Relaxed structures: WPd5Cu4

Films of WPd5Cu4 with (110) faces were cut to different thicknesses. Each has the bulk's composition, and bare surfaces. The in-plane lattice was held at the bulk's, and all atoms relaxed.

The (110) surface of WPd5Cu4 (P4/mmm), 3.9 Å film, relaxed in r2SCAN:
20
Lattice="17.3499 0 0 0 3.96 0 0 0 14.9668" pbc="T T F"
Pd 1.902 0 6.48
Pd 5.311 0 6.455
Pd 8.675 0 6.459
Pd 12.039 0 6.455
Pd 15.448 0 6.48
Cu 3.662 1.98 6.604
Cu 6.998 1.98 6.607
Cu 10.352 1.98 6.607
Cu 13.688 1.98 6.604
W 0 1.98 6.682
W 0 0 8.285
Cu 3.662 0 8.363
Cu 6.998 0 8.359
Cu 10.352 0 8.359
Cu 13.688 0 8.363
Pd 1.902 1.98 8.486
Pd 5.311 1.98 8.512
Pd 8.675 1.98 8.507
Pd 12.039 1.98 8.512
Pd 15.448 1.98 8.486

The (110) surface of WPd5Cu4 (P4/mmm), 3.9 Å film, relaxed in PBEsol:
20
Lattice="17.2868 0 0 0 3.9337 0 0 0 14.9668" pbc="T T F"
Pd 1.888 0 6.494
Pd 5.289 0 6.478
Pd 8.643 0 6.479
Pd 11.998 0 6.478
Pd 15.399 0 6.494
Cu 3.638 1.967 6.598
Cu 6.972 1.967 6.597
Cu 10.315 1.967 6.597
Cu 13.649 1.967 6.598
W 0 1.967 6.673
W 0 0 8.294
Cu 3.638 0 8.368
Cu 6.972 0 8.369
Cu 10.315 0 8.369
Cu 13.649 0 8.368
Pd 1.888 1.967 8.473
Pd 5.289 1.967 8.489
Pd 8.643 1.967 8.488
Pd 11.998 1.967 8.489
Pd 15.399 1.967 8.473

The (110) surface of WPd5Cu4 (P4/mmm), 5.9 Å film, relaxed in r2SCAN:
30
Lattice="17.3499 0 0 0 3.96 0 0 0 16.9337" pbc="T T F"
Pd 1.851 0 6.464
Pd 5.317 0 6.464
Pd 8.675 0 6.463
Pd 12.033 0 6.464
Pd 15.499 0 6.464
Cu 3.65 1.98 6.495
Cu 13.7 1.98 6.495
Cu 6.984 1.98 6.577
Cu 10.366 1.98 6.577
W 0 1.98 6.758
W 0 0 8.467
Cu 3.653 0 8.467
Cu 6.996 0 8.467
Cu 10.354 0 8.467
Cu 13.697 0 8.467
Pd 1.973 1.98 8.467
Pd 5.264 1.98 8.467
Pd 8.675 1.98 8.467
Pd 12.086 1.98 8.467
Pd 15.377 1.98 8.467
W 0 1.98 10.176
Cu 3.65 1.98 10.439
Cu 6.984 1.98 10.357
Cu 10.366 1.98 10.357
Cu 13.7 1.98 10.439
Pd 1.851 0 10.47
Pd 5.317 0 10.47
Pd 8.675 0 10.471
Pd 12.033 0 10.47
Pd 15.499 0 10.47

The (110) surface of WPd5Cu4 (P4/mmm), 5.9 Å film, relaxed in PBEsol:
30
Lattice="17.2868 0 0 0 3.9337 0 0 0 16.9337" pbc="T T F"
Pd 1.841 0 6.48
Pd 5.289 0 6.495
Pd 8.643 0 6.49
Pd 11.998 0 6.495
Pd 15.445 0 6.48
Cu 3.621 1.967 6.51
Cu 13.666 1.967 6.51
Cu 6.953 1.967 6.587
Cu 10.334 1.967 6.587
W 0 1.967 6.727
W 0 0 8.467
Cu 3.618 0 8.467
Cu 6.965 0 8.467
Cu 10.322 0 8.467
Cu 13.669 0 8.467
Pd 1.934 1.967 8.467
Pd 5.236 1.967 8.467
Pd 8.643 1.967 8.467
Pd 12.051 1.967 8.467
Pd 15.353 1.967 8.467
W 0 1.967 10.207
Cu 6.953 1.967 10.347
Cu 10.334 1.967 10.347
Pd 5.289 0 10.439
Pd 8.643 0 10.444
Pd 11.998 0 10.439
Cu 3.621 1.967 10.423
Cu 13.666 1.967 10.423
Pd 1.841 0 10.454
Pd 15.445 0 10.454

The (110) surface of WPd5Cu4 (P4/mmm), 7.9 Å film, relaxed in r2SCAN:
40
Lattice="17.3499 0 0 0 3.96 0 0 0 18.9005" pbc="T T F"
Pd 5.345 0 6.423
Pd 12.005 0 6.423
Pd 1.837 0 6.482
Pd 8.675 0 6.471
Pd 15.513 0 6.482
Cu 3.647 1.98 6.501
Cu 13.703 1.98 6.501
Cu 6.996 1.98 6.561
Cu 10.354 1.98 6.561
W 0 1.98 6.768
Cu 3.679 0 8.362
Cu 6.98 0 8.435
Cu 10.37 0 8.435
Cu 13.671 0 8.362
W 0 0 8.47
Pd 1.973 1.98 8.477
Pd 5.284 1.98 8.459
Pd 8.675 1.98 8.477
Pd 12.066 1.98 8.459
Pd 15.377 1.98 8.477
Pd 1.973 0 10.424
Pd 5.284 0 10.442
Pd 8.675 0 10.424
Pd 12.066 0 10.442
Pd 15.377 0 10.424
W 0 1.98 10.43
Cu 3.679 1.98 10.538
Cu 6.98 1.98 10.466
Cu 10.37 1.98 10.466
Cu 13.671 1.98 10.538
W 0 0 12.133
Cu 6.996 0 12.339
Cu 10.354 0 12.339
Cu 3.647 0 12.4
Cu 13.703 0 12.4
Pd 1.837 1.98 12.418
Pd 8.675 1.98 12.43
Pd 15.513 1.98 12.418
Pd 5.345 1.98 12.478
Pd 12.005 1.98 12.478

The (110) surface of WPd5Cu4 (P4/mmm), 7.9 Å film, relaxed in PBEsol:
40
Lattice="17.2868 0 0 0 3.9337 0 0 0 18.9005" pbc="T T F"
Pd 1.832 0 6.502
Pd 5.315 0 6.471
Pd 8.643 0 6.517
Pd 11.971 0 6.471
Pd 15.454 0 6.502
Cu 3.621 1.967 6.521
Cu 13.666 1.967 6.521
Cu 6.968 1.967 6.578
Cu 10.319 1.967 6.578
W 0 1.967 6.738
Cu 3.641 0 8.386
Cu 13.646 0 8.386
W 0 0 8.464
Cu 6.949 0 8.455
Cu 10.338 0 8.455
Pd 1.937 1.967 8.481
Pd 5.254 1.967 8.465
Pd 8.643 1.967 8.483
Pd 12.033 1.967 8.465
Pd 15.349 1.967 8.481
Pd 1.937 0 10.42
Pd 5.254 0 10.435
Pd 8.643 0 10.417
Pd 12.033 0 10.435
Pd 15.349 0 10.42
W 0 1.967 10.436
Cu 6.949 1.967 10.445
Cu 10.338 1.967 10.445
Cu 3.641 1.967 10.514
Cu 13.646 1.967 10.514
W 0 0 12.162
Cu 6.968 0 12.323
Cu 10.319 0 12.323
Cu 3.621 0 12.38
Cu 13.666 0 12.38
Pd 1.832 1.967 12.399
Pd 5.315 1.967 12.429
Pd 8.643 1.967 12.384
Pd 11.971 1.967 12.429
Pd 15.454 1.967 12.399
